Relaxed structures: HfSTe

Sheets with different numbers of (100) layers were taken from layered HfSTe, stacked as in the bulk. Indices refer to the conventional cell of the ordered crystal (P2/m). Each sheet stands free in vacuum, and its atoms and in-plane lattice relaxed.

HfSTe (P2/m), relaxed in r2SCAN+D3(BJ) (our DFT code):
{"group": "P2/m", "cell": {"a": 6.522, "b": 3.771, "c": 6.557, "beta": 96.56}, "sites": [["Hf", "1a", 0, 0, 0], ["Hf", "1e", 0.5, 0.5, 0], ["S", "2m", 0.3077, 0, 0.7959], ["Te", "2n", 0.1985, 0.5, 0.2883]]}

HfSTe (P2/m), relaxed in rVV10 (our DFT code):
{"group": "P2/m", "cell": {"a": 6.538, "b": 3.811, "c": 6.587, "beta": 96.43}, "sites": [["Hf", "1a", 0, 0, 0], ["Hf", "1f", 0, 0.5, 0.5], ["S", "2m", 0.2074, 0, 0.6919], ["Te", "2n", 0.2944, 0.5, 0.1982]]}

HfSTe (P2/m), relaxed in BEEF-vdW (VASP):
{"group": "P2/m", "cell": {"a": 6.564, "b": 3.792, "c": 6.954, "beta": 96.53}, "sites": [["Hf", "1a", 0, 0, 0], ["Hf", "1e", 0.5, 0.5, 0], ["S", "2m", 0.3077, 0, 0.8066], ["Te", "2n", 0.1986, 0.5, 0.2756]]}

A sheet of HfSTe (P2/m), 1 layer, relaxed in r2SCAN+D3(BJ) (our DFT code):
6
Lattice="3.7764 0 0 0 6.5477 0 0 0 16.8251" pbc="T T F"
Te 1.888 1.083 6.535
S 0 4.383 7.086
Hf 0 0 8.413
Hf 1.888 3.274 8.413
S 0 2.164 9.739
Te 1.888 5.464 10.29

A sheet of HfSTe (P2/m), 1 layer, relaxed in rVV10 (our DFT code):
6
Lattice="3.7582 0 0 0 6.6123 0 0 0 16.8251" pbc="T T F"
Te 1.879 1.099 6.477
S 0 4.433 7.061
Hf 0 0 8.413
Hf 1.879 3.306 8.413
S 0 2.179 9.764
Te 1.879 5.514 10.348

A sheet of HfSTe (P2/m), 1 layer, relaxed in BEEF-vdW (VASP):
6
Lattice="3.7895 0 0 0 6.568 0 0 0 16.8251" pbc="T T F"
Te 1.895 1.088 6.509
S 0 4.397 7.077
Hf 0 0 8.413
Hf 1.895 3.284 8.413
S 0 2.171 9.748
Te 1.895 5.48 10.316

A sheet of HfSTe (P2/m), 1 layer, relaxed in r2SCAN+rVV10 (our DFT code):
6
Lattice="3.7705 0 0 0 6.5423 0 0 0 16.8251" pbc="T T F"
Te 1.885 1.084 6.536
S 0 4.381 7.083
Hf 0 0 8.413
Hf 1.885 3.271 8.413
S 0 2.161 9.742
Te 1.885 5.458 10.289

A sheet of HfSTe (P2/m), 2 layers, relaxed in r2SCAN+D3(BJ) (our DFT code):
12
Lattice="3.7774 0 0 0 6.5314 0 0 0 23.3206" pbc="T T F"
Te 1.889 1.071 6.523
S 0 4.362 7.074
Hf 1.889 3.264 8.394
Hf 0 6.528 8.41
S 0 2.159 9.728
Te 1.889 5.448 10.279
Te 1.889 1.813 13.042
S 0 5.102 13.592
Hf 0 0.733 14.911
Hf 1.889 3.997 14.927
S 0 2.899 16.247
Te 1.889 6.19 16.797

A sheet of HfSTe (P2/m), 2 layers, relaxed in rVV10 (our DFT code):
12
Lattice="3.8125 0 0 0 6.5913 0 0 0 23.3206" pbc="T T F"
Te 1.906 1.092 6.502
S 0 4.415 7.067
Hf 0 0.01 8.425
Hf 1.906 3.306 8.399
S 0 2.191 9.758
Te 1.906 5.508 10.324
Te 1.906 1.82 12.997
S 0 5.137 13.563
Hf 0 0.726 14.896
Hf 1.906 4.022 14.921
S 0 2.913 16.254
Te 1.906 6.235 16.819

A sheet of HfSTe (P2/m), 2 layers, relaxed in BEEF-vdW (VASP):
12
Lattice="3.794 0 0 0 6.5628 0 0 0 23.3206" pbc="T T F"
Te 1.897 1.05 6.29
S 0 4.357 6.858
Hf 1.897 3.251 8.188
Hf 0 6.532 8.2
S 0 2.143 9.528
Te 1.897 5.446 10.097
Te 1.897 1.849 13.223
S 0 5.153 13.792
Hf 0 0.764 15.121
Hf 1.897 4.045 15.133
S 0 2.939 16.462
Te 1.897 6.246 17.03

A sheet of HfSTe (P2/m), 2 layers, relaxed in r2SCAN+rVV10 (our DFT code):
12
Lattice="3.7756 0 0 0 6.5279 0 0 0 23.3206" pbc="T T F"
Te 1.888 1.068 6.525
S 0 4.357 7.072
Hf 1.888 3.259 8.393
Hf 0 6.522 8.41
S 0 2.156 9.73
Te 1.888 5.442 10.281
Te 1.888 1.815 13.04
S 0 5.101 13.59
Hf 0 0.735 14.91
Hf 1.888 3.998 14.927
S 0 2.9 16.249
Te 1.888 6.189 16.796

A sheet of HfSTe (P2/m), 4 layers, relaxed in r2SCAN+D3(BJ) (our DFT code):
24
Lattice="3.7751 0 0 0 6.5268 0 0 0 36.3117" pbc="T T F"
Te 1.888 1.105 6.521
S 0 4.395 7.07
Hf 0 0.031 8.409
Hf 1.888 3.295 8.39
S 0 2.193 9.727
Te 1.888 5.478 10.277
Te 1.888 1.825 13.03
S 0 5.112 13.578
Hf 0 0.748 14.907
Hf 1.888 4.011 14.904
S 0 2.912 16.234
Te 1.888 6.195 16.782
Te 1.888 2.519 19.53
S 0 5.802 20.078
Hf 0 1.439 21.404
Hf 1.888 4.703 21.407
S 0 3.601 22.734
Te 1.888 0.362 23.281
Te 1.888 3.236 26.035
S 0 6.521 26.584
Hf 0 2.156 27.903
Hf 1.888 5.418 27.921
S 0 4.319 29.241
Te 1.888 1.082 29.791

A sheet of HfSTe (P2/m), 4 layers, relaxed in rVV10 (our DFT code):
24
Lattice="3.8119 0 0 0 6.5892 0 0 0 36.3117" pbc="T T F"
Te 1.906 1.115 6.498
S 0 4.438 7.064
Hf 0 0.034 8.423
Hf 1.906 3.328 8.395
S 0 2.214 9.755
Te 1.906 5.529 10.322
Te 1.906 1.842 12.995
S 0 5.16 13.56
Hf 0 0.753 14.909
Hf 1.906 4.047 14.905
S 0 2.937 16.254
Te 1.906 6.252 16.819
Te 1.906 2.545 19.492
S 0 5.86 20.058
Hf 0 1.455 21.403
Hf 1.906 4.75 21.406
S 0 3.637 22.752
Te 1.906 0.366 23.316
Te 1.906 3.268 25.99
S 0 6.583 26.556
Hf 0 2.174 27.888
Hf 1.906 5.469 27.917
S 0 4.359 29.248
Te 1.906 1.093 29.813

A sheet of HfSTe (P2/m), 4 layers, relaxed in BEEF-vdW (VASP):
24
Lattice="3.7932 0 0 0 6.5632 0 0 0 36.3117" pbc="T T F"
Te 1.897 1.033 5.881
S 0 4.341 6.449
Hf 1.897 3.233 7.777
Hf 0 6.515 7.791
S 0 2.125 9.119
Te 1.897 5.428 9.688
Te 1.897 1.811 12.803
S 0 5.116 13.371
Hf 0 0.727 14.707
Hf 1.897 4.008 14.706
S 0 2.901 16.042
Te 1.897 6.205 16.61
Te 1.897 2.558 19.701
S 0 5.861 20.27
Hf 0 1.473 21.604
Hf 1.897 4.754 21.606
S 0 3.646 22.941
Te 1.897 0.389 23.509
Te 1.897 3.335 26.624
S 0 0.075 27.193
Hf 0 2.248 28.52
Hf 1.897 5.529 28.534
S 0 4.421 29.863
Te 1.897 1.166 30.431

A sheet of HfSTe (P2/m), 4 layers, relaxed in r2SCAN+rVV10 (our DFT code):
24
Lattice="3.7749 0 0 0 6.5254 0 0 0 36.3117" pbc="T T F"
Te 1.887 1.097 6.512
S 0 4.386 7.059
Hf 0 0.024 8.399
Hf 1.887 3.288 8.38
S 0 2.185 9.719
Te 1.887 5.47 10.269
Te 1.887 1.821 13.022
S 0 5.108 13.569
Hf 0 0.745 14.902
Hf 1.887 4.007 14.899
S 0 2.909 16.231
Te 1.887 6.191 16.779
Te 1.887 2.521 19.532
S 0 5.803 20.081
Hf 0 1.442 21.41
Hf 1.887 4.705 21.413
S 0 3.604 22.742
Te 1.887 0.365 23.29
Te 1.887 3.243 26.043
S 0 0.001 26.593
Hf 0 2.162 27.913
Hf 1.887 5.424 27.932
S 0 4.326 29.253
Te 1.887 1.09 29.8
